Tetragonal ErCr4Ga8 from first principles

The starting structure is that of CeMn4Al8 (I4/mmm), with Ce replaced by Er, Mn replaced by Cr, and Al replaced by Ga.

Method
VASP relaxed the atoms and the lattice in PBE, with PBE PAW potentials (Cr_pv, Ga_d, Er_3), a 520 eV cutoff, Gaussian smearing of 0.1 eV and 5×3×3 k-points along the computed cell's own vectors. The spins are collinear and spin–orbit coupling is left out, so no moment has an orbital part. An atom's moment is the part within a sphere round it, so the atoms' moments needn't add up to the cell's. In a test, such moments on V to Ni lay typically 0.2 to 0.4 μB from measured ordered moments. In a test, a search of spin orders like the one below ended with antiparallel spins for three in four known antiferromagnets, and with parallel ones for seven in eight ferromagnets.

Computing times, on virtual CPUs of a shared Intel Xeon server
Method | k-points | Work | Runs | Total CPU time
PBE (VASP) | 5×3×3 | 1 cell of 26 atoms, relaxed | 9 | 14 h
A total includes any relaxation, mostly from another method's geometry, and further runs for band edges, spin states, other properties or references, whose cells and meshes can differ.

The 4f electrons of Er are frozen in the core, as in Er³⁺, so no computed moment includes theirs. By Hund's rules the free ion has 9 μB, from spin and orbit together, and a crystal's field can lower that. The PBE formation energy is against the pure elements, each relaxed by the same method, and has no fitted corrections. In a test on known compounds, such values lay typically 0.05 eV per atom from measured enthalpies, and over 0.18 in one case of ten. It doesn't show whether the crystal is stable against other compounds.

Structure
The crystal is tetragonal (I4/mmm). Its 26-atom cell in fractional coordinates:
a, b, c = 5.086, 8.874, 8.874 Å; α, β, γ = 90°, 90°, 90°
Cr 0.75 0.75 0.75
Cr 0.75 0.25 0.25
Cr 0.75 0.25 0.75
Cr 0.25 0.25 0.75
Cr 0.25 0.25 0.25
Cr 0.25 0.75 0.75
Cr 0.25 0.75 0.25
Cr 0.75 0.75 0.25
Ga 0 0 0.3302
Ga 0 0.3302 0
Ga 0 0.6698 0
Ga 0 0 0.6698
Ga 0.5 0 0.7766
Ga 0 0.2766 0.5
Ga 0.5 0.2234 0
Ga 0 0.5 0.7234
Ga 0.5 0.5 0.8302
Ga 0.5 0.8302 0.5
Ga 0.5 0.1698 0.5
Ga 0.5 0.5 0.1698
Ga 0 0.5 0.2766
Ga 0.5 0.7766 0
Ga 0 0.7234 0.5
Ga 0.5 0 0.2234
Er 0 0 0
Er 0.5 0.5 0.5

Spin moments in μB, without the 4f electrons of Er, in the same order of atoms:
PBE: 0.82 0.82 −0.82 0.82 −0.82 −0.82 0.82 −0.82 0.00 0.00 0.00 0.00 0.00 0.00 0.00 0.00 0.00 0.00 0.00 0.00 0.00 0.00 0.00 0.00 0.00 0.00

Results
Net spin moment of the 26-atom cell, without the 4f electrons of Er: PBE gives 0.00 μB
Formation energy: PBE gives −0.146 eV/atom
Volume: PBE gives 15.40 Å³ per atom

In PBE the state given has antiparallel spins that cancel, and no gap or one of under 0.1 eV. Its spins started with sizes of 3 μB on Cr. The cell was doubled to hold this order. The crystal was first relaxed from a start with parallel spins, and two other patterns of signs were then tried at that geometry. The lower lay 6 meV per atom of Cr below the first state, so it was relaxed in its turn and is the one given. The first had no atom with a moment of 0.1 μB or more, with a net moment of 0.02 μB for this cell. So small a difference leaves the true order open. The relaxation kept the symmetry of the atoms and their starting spins. Any distortions of under 0.02 Å were then averaged out.